Relaxed structures: Mo4ReS6Te4

Hydrostatic pressure was applied to Mo4ReS6Te4. The atoms and the lattice relaxed at each pressure.

Mo4ReS6Te4 (R3m), relaxed in rev-vdW-DF2 (VASP):
{"group": "R3m", "cell": {"a": 3.3, "c": 97.714}, "sites": [["Mo", "3a", 0, 0, 0.1983], ["Mo", "3a", 0, 0, 0.4034], ["Mo", "3a", 0, 0, 0.5995], ["Mo", "3a", 0, 0, 0.9936], ["Re", "3a", 0, 0, 0.8054], ["S", "3a", 0, 0, 0.0854], ["S", "3a", 0, 0, 0.2506], ["S", "3a", 0, 0, 0.2818], ["S", "3a", 0, 0, 0.4867], ["S", "3a", 0, 0, 0.645], ["S", "3a", 0, 0, 0.8497], ["Te", "3a", 0, 0, 0.0503], ["Te", "3a", 0, 0, 0.4513], ["Te", "3a", 0, 0, 0.6801], ["Te", "3a", 0, 0, 0.8847]]}

Mo4ReS6Te4 (R3m), at 1 GPa, relaxed in r2SCAN+D3(BJ) (VASP):
{"group": "R3m", "cell": {"a": 3.289, "c": 96.352}, "sites": [["Mo", "3a", 0, 0, 0.1982], ["Mo", "3a", 0, 0, 0.4034], ["Mo", "3a", 0, 0, 0.5996], ["Mo", "3a", 0, 0, 0.9937], ["Re", "3a", 0, 0, 0.8054], ["S", "3a", 0, 0, 0.0855], ["S", "3a", 0, 0, 0.2506], ["S", "3a", 0, 0, 0.282], ["S", "3a", 0, 0, 0.4866], ["S", "3a", 0, 0, 0.645], ["S", "3a", 0, 0, 0.8495], ["Te", "3a", 0, 0, 0.0502], ["Te", "3a", 0, 0, 0.4514], ["Te", "3a", 0, 0, 0.6802], ["Te", "3a", 0, 0, 0.8847]]}

Mo4ReS6Te4 (R3m), at 1 GPa, relaxed in rev-vdW-DF2 (VASP):
{"group": "R3m", "cell": {"a": 3.289, "c": 96.25}, "sites": [["Mo", "3a", 0, 0, 0.1983], ["Mo", "3a", 0, 0, 0.4034], ["Mo", "3a", 0, 0, 0.5996], ["Mo", "3a", 0, 0, 0.9936], ["Re", "3a", 0, 0, 0.8055], ["S", "3a", 0, 0, 0.0856], ["S", "3a", 0, 0, 0.2504], ["S", "3a", 0, 0, 0.2821], ["S", "3a", 0, 0, 0.487], ["S", "3a", 0, 0, 0.6447], ["S", "3a", 0, 0, 0.8495], ["Te", "3a", 0, 0, 0.0499], ["Te", "3a", 0, 0, 0.4511], ["Te", "3a", 0, 0, 0.6804], ["Te", "3a", 0, 0, 0.8851]]}

Mo4ReS6Te4 (R3m), at 2 GPa, relaxed in r2SCAN+D3(BJ) (VASP):
{"group": "R3m", "cell": {"a": 3.279, "c": 95.243}, "sites": [["Mo", "3a", 0, 0, 0.1982], ["Mo", "3a", 0, 0, 0.4034], ["Mo", "3a", 0, 0, 0.5996], ["Mo", "3a", 0, 0, 0.9936], ["Re", "3a", 0, 0, 0.8054], ["S", "3a", 0, 0, 0.0856], ["S", "3a", 0, 0, 0.2504], ["S", "3a", 0, 0, 0.2822], ["S", "3a", 0, 0, 0.4869], ["S", "3a", 0, 0, 0.6448], ["S", "3a", 0, 0, 0.8494], ["Te", "3a", 0, 0, 0.0499], ["Te", "3a", 0, 0, 0.4512], ["Te", "3a", 0, 0, 0.6804], ["Te", "3a", 0, 0, 0.885]]}

Mo4ReS6Te4 (R3m), at 2 GPa, relaxed in rev-vdW-DF2 (VASP):
{"group": "R3m", "cell": {"a": 3.279, "c": 95.126}, "sites": [["Mo", "3a", 0, 0, 0.1984], ["Mo", "3a", 0, 0, 0.4033], ["Mo", "3a", 0, 0, 0.5996], ["Mo", "3a", 0, 0, 0.9935], ["Re", "3a", 0, 0, 0.8056], ["S", "3a", 0, 0, 0.0857], ["S", "3a", 0, 0, 0.2502], ["S", "3a", 0, 0, 0.2823], ["S", "3a", 0, 0, 0.4873], ["S", "3a", 0, 0, 0.6445], ["S", "3a", 0, 0, 0.8494], ["Te", "3a", 0, 0, 0.0495], ["Te", "3a", 0, 0, 0.4508], ["Te", "3a", 0, 0, 0.6806], ["Te", "3a", 0, 0, 0.8854]]}
